Relaxed structures: Sc4InGa2N7

The amount of O in Sc4InGa2N7 was varied, by putting it in place of one N atom (site 5 of 7) in cells of 28 and 14 atoms. In each cell the atoms and the lattice relaxed.

Sc4InGa2N7 (I4mm), relaxed in PBEsol (Quantum ESPRESSO):
{"group": "I4mm", "cell": {"a": 3.151, "c": 30.855}, "sites": [["Ga", "2a", 0, 0, 0.2834], ["Ga", "2a", 0, 0, 0.5725], ["In", "2a", 0, 0, 0.8554], ["N", "2a", 0, 0, 0.0722], ["N", "2a", 0, 0, 0.2141], ["N", "2a", 0, 0, 0.3534], ["N", "2a", 0, 0, 0.5023], ["N", "2a", 0, 0, 0.6414], ["N", "2a", 0, 0, 0.7837], ["N", "2a", 0, 0, 0.9313], ["Sc", "2a", 0, 0, 0.0033], ["Sc", "2a", 0, 0, 0.1416], ["Sc", "2a", 0, 0, 0.4302], ["Sc", "2a", 0, 0, 0.715]]}

O substituting for N (site 5 of 7) in Sc4InGa2N7 (I4mm), 7.14% O, relaxed in r2SCAN (VASP):
28
Lattice="-3.1673 3.1673 0 -3.1679 -3.1679 0 1.584 1.584 15.6555" pbc="T T T"
Sc -1.584 -1.584 2.144
Sc -1.584 1.584 2.095
N -3.168 0 2.176
N 0 0 2.174
O -1.584 1.584 4.275
In -3.168 0 4.534
In 0 0 4.534
N -1.584 -1.584 4.603
N -3.168 0 6.745
N 0 0 6.745
Ga -1.584 -1.584 6.815
Ga -1.584 1.584 6.986
N -1.584 -1.584 8.934
Sc -3.168 0 8.983
Sc 0 0 8.983
N -1.584 1.584 9.009
Sc -1.584 -1.584 11.252
N -3.168 0 11.255
N 0 0 11.257
Sc -1.584 1.584 11.252
N -1.584 -1.584 13.395
Ga -3.168 0 13.386
Ga 0 0 13.387
N -1.584 1.584 13.402
Sc -1.584 -1.584 15.528
N -3.168 0 15.542
Sc -1.584 1.584 15.529
N 0 0 15.568

O substituting for N (site 5 of 7) in Sc4InGa2N7 (I4mm), 7.14% O, relaxed in PBEsol (Quantum ESPRESSO):
28
Lattice="-3.1427 3.1427 0 -3.1427 -3.1427 0 1.5713 1.5713 15.5652" pbc="T T T"
Sc -1.571 -1.571 2.12
Sc -1.571 1.571 2.077
N -3.143 0 2.16
N 0 0 2.159
O -1.571 1.571 4.274
In -3.143 0 4.496
In 0 0 4.496
N -1.571 -1.571 4.581
N -3.143 0 6.702
N 0 0 6.702
Ga -1.571 -1.571 6.777
Ga -1.571 1.571 6.943
N -1.571 -1.571 8.889
Sc -3.143 0 8.945
Sc 0 0 8.945
N -1.571 1.571 8.955
Sc -1.571 -1.571 11.178
N -3.143 0 11.173
N 0 0 11.175
Sc -1.571 1.571 11.183
N -1.571 -1.571 13.317
Ga -3.143 0 13.309
Ga 0 0 13.31
N -1.571 1.571 13.324
Sc -1.571 -1.571 15.447
Sc -1.571 1.571 15.448
N -3.143 0 15.465
N 0 0 15.49

O substituting for N (site 5 of 7) in Sc4InGa2N7 (I4mm), 14.3% O, relaxed in r2SCAN (VASP):
14
Lattice="0 -3.1757 0 -3.1757 0 0 1.5879 -1.5879 -15.6849" pbc="T T T"
Sc 0 -3.176 -13.608
N -1.588 -1.588 -13.482
O 0 -3.176 -11.356
In -1.588 -1.588 -11.172
N -1.588 -1.588 -8.983
Ga 0 -3.176 -8.679
N 0 -3.176 -6.67
Sc -1.588 -1.588 -6.616
Sc 0 -3.176 -4.39
N -1.588 -1.588 -4.397
N 0 -3.176 -2.253
Ga -1.588 -1.588 -2.263
Sc 0 -3.176 -0.132
N -1.588 -1.588 -0.107

O substituting for N (site 5 of 7) in Sc4InGa2N7 (I4mm), 14.3% O, relaxed in PBEsol (Quantum ESPRESSO):
14
Lattice="0 -3.1519 0 -3.1519 0 0 1.5759 -1.5759 -15.576" pbc="T T T"
Sc 0 -3.152 -13.517
N -1.576 -1.576 -13.387
O 0 -3.152 -11.27
In -1.576 -1.576 -11.103
N -1.576 -1.576 -8.928
Ga 0 -3.152 -8.623
N 0 -3.152 -6.619
Sc -1.576 -1.576 -6.564
Sc 0 -3.152 -4.37
N -1.576 -1.576 -4.379
N 0 -3.152 -2.236
Ga -1.576 -1.576 -2.249
Sc 0 -3.152 -0.124
N -1.576 -1.576 -0.089
